Crystal record: YInGaN3 (P21)

The starting structure is that of YGa2N3 (Cmc2_1), with 1/2 of the Ga replaced by In in one ordered arrangement.

Method
Our DFT code relaxed the cell in HSE06, with our DFT code's soft PAW datasets, plane waves to 420 eV, Gaussian smearing of 0.02 eV. That geometry also served for r2SCAN+SOC (our DFT code). A copy was also relaxed with r2SCAN (our DFT code) and the machine-learned potential PET-OMat-S+D3(BJ).

Computing times, on virtual CPUs of a shared AMD EPYC server
Method | k-points | One run
HSE06 (our DFT code) | 5×5×5 | 78 s on 4 CPUs
HSE06 (VASP) | 3×3×3 | not given
r2SCAN (our DFT code) | 5×5×5 | 92 s on 1 CPU
SCAN+rVV10 (VASP) | 5×5×5 | not given
r2SCAN+SOC (our DFT code) | 5×5×5 | 1.8 min on 2 CPUs
HSEsol (VASP) | 3×3×3 | not given
PET-OMat-S+D3(BJ) | n/a | under 1 s on 1 CPU
One run is the wall time to compute the 12-atom cell from scratch, at fixed geometry with those k-points, plus any analysis of its bands, orbitals and charges, which differs between methods. Semilocal runs correct the energies, forces and stresses of HSE06 (VASP) for a coarse k-mesh, and a single run's time leaves them out.

Structure
Monoclinic, P21 (No. 4), with a = 6.107 Å, b = 5.410 Å, c = 6.116 Å, β = 119.8°
N 2a (0.344, 0.616, 0.307), 2a (0.375, 0.151, 0.021), 2a (0.021, 0.595, 0.693)
Ga 2a (0.344, 0.511, 0.001)
Y 2a (0.012, 0.024, 0.687)
In 2a (0.341, 0.015, 0.333)

Y has 4 N at 2.25 to 2.32 Å; In has 4 N at 2.14 to 2.18 Å; Ga has 4 N at 1.94 to 1.99 Å.

Stability
At 0 K, PBEsol in our DFT code finds no imaginary vibration at the zone centre.

Properties
Property | Method and value
Band gap (eV) | HSE06 gives 2.81, r2SCAN gives 2.07, r2SCAN+SOC gives 2.11
Formation energy (eV/atom) | HSE06 gives −0.673, r2SCAN gives −0.804, PET-OMat-S+D3(BJ) gives −0.752
Volume per atom (Å³) | HSE06 gives 14.62, r2SCAN gives 14.69, PET-OMat-S+D3(BJ) gives 14.75
Bulk modulus (GPa) | PET-OMat-S+D3(BJ) gives 133
Harmonic-mean electron mass (m_e) | r2SCAN gives 0.339
Shear modulus (GPa) | PET-OMat-S+D3(BJ) gives 46

In HSE06 the gap is direct; the valence edge is mainly N p.